Crystal record: RhC4N2H4Br2 (Cmmm)

This crystal was built from CoC4N2H4Cl2 (Cmmm) by replacing Cl by Br, then replacing Co by Rh.

How was it computed?
Structure relaxed by r2SCAN+rVV10 in our DFT code. Also run on that structure: PBEsol+SOC (VASP). Relaxed separately: rVV10 (our DFT code).

Computing times, on virtual CPUs of a shared AMD EPYC server
Method | k-points | One run
r2SCAN+rVV10 (our DFT code) | 5×5×8 | 68 s on 1 CPU
r2SCAN+rVV10 (VASP) | 5×5×8 | not given
rVV10 (our DFT code) | 5×5×8 | 50 s on 1 CPU
PBEsol+SOC (VASP) | 5×5×8 | not given
HISS (our DFT code) | 3×3×5 | 58 s on 2 CPUs
HSE06 (our DFT code) | 5×5×8 | 70 s on 6 CPUs
HSE06 (VASP) | 6×6×8 | not given
PBEsol+DMFT (w2dynamics) | 10×6×6 | not given
One run is the wall time to compute the 13-atom cell from scratch, at fixed geometry with those k-points, plus any analysis of its bands, orbitals and charges, which differs between methods. HSE06 (VASP) takes its exact exchange from every second k-point along each axis. DMFT's k-points and times are for primitive cells, which can have fewer atoms, and one run covers its bands and all the iterations of its loop.

The formation energy's elemental references include the Br2 molecule and diamond-cubic C. The density of states is a broadened average over interpolated bands, and can be 20% or more from the value at the Fermi level itself. Bulk RhC4N2H4Br2 was computed with parallel spins. At its relaxed geometry under rVV10, the lower of two antiparallel starts ends within 15 meV per magnetic atom, so the true order is left open.

What does the calculation predict?
Property | r2SCAN+rVV10 | rVV10 | PBEsol+SOC
Formation energy (eV/atom) | −0.203 | −0.205 | n/a
Spin moment per atom (μB) | 0.08 | 0.07 | 0.07
Volume per atom (Å³) | 12.44 | 12.79 | n/a
Density of states within 0.4 eV of E_F (states/eV per atom) | 0.08 | 0.13 | 0.16
Highest phonon at Γ (cm⁻¹) | n/a | 3178 | n/a

It has no band gap in r2SCAN+rVV10, and the states at the Fermi level are mainly Br p and Rh d. Dynamical mean-field theory (PBEsol+DMFT in w2dynamics; U = 4.5 eV and J = 0.67 eV on Rh d; a static U of 3 eV on Br p and 6 eV on N p) describes the paramagnet at 600 K. Such results depend on U and J, and a gap is typically 0.6 eV off. The paramagnet is an insulator, whose states are 51% Rh d just below the gap and 12% just above. It has a gap of about 0.3 eV and unscreened d moments of up to 0.8 μB.

What is known of its stability?
At 0 K, rVV10 finds it unstable, with imaginary vibration at the zone centre (down to 30i cm⁻¹).

Where are the atoms?
The crystal is orthorhombic, Cmmm (No. 65), with a = 6.851 Å, b = 12.365 Å, c = 3.819 Å. Its sites are H 8p (0.320, 0.1676, 0); C 8p (0.399, 0.0924, 0); N 4g (0.296, 0, 0); Br 4j (0, 0.1470, 1/2); Rh 2a (0, 0, 0).